HfMoTe4 (Pm)

This crystal was built from WMoTe4 (Pm; itself made from WTe2 by substitution) by replacing W by Hf.

How was it computed?
The geometry is from rVV10 (VASP, 450 eV cutoff) under symmetry constraints.

Computing times, on virtual CPUs of a shared Intel Xeon (Granite Rapids) server
Method | k-points | One run
rVV10 (VASP) | 6×10×3 | 3.4 min on 12 CPUs
One run is the wall time to compute the 12-atom cell from scratch, at fixed geometry with those k-points, plus any analysis of its bands, orbitals and charges, which differs between methods.

An atom moved by 0.8 Å as the cell relaxed, so its bonds may not be those that it was built with. The density of states is a broadened average over interpolated bands, and can be 20% or more from the value at the Fermi level itself. The geometry comes from the rVV10 functional, which tends to make lattice constants too large, by up to about 3%.

Where are the atoms?
The crystal is monoclinic (Pm). Its primitive cell in POSCAR format:
HfMoTe4
1.0
0 -0.0416 6.6262
3.7585 0 0
0 14.0299 -0.0692
Mo Te Hf
2 8 2
Direct
0.9924 0.5 0.5131
0.3524 0 0.4996
0.2427 0.5 0.8758
0.7458 0 0.4038
0.254 0.5 0.3634
0.7435 0 0.8728
0.0906 0 0.6495
0.9093 0.5 0.1444
0.4149 0 0.1417
0.599 0.5 0.6084
0.0764 0 0.0104
0.5789 0.5 0.0075

What does the calculation predict?
Property | rVV10
Formation energy (eV/atom) | −0.402
Volume per atom (Å³) | 29.12
Density of states within 0.4 eV of E_F (states/eV per atom) | 0.43

It has no band gap in rVV10, and the states at the Fermi level are mainly Te p, Mo d and Hf d.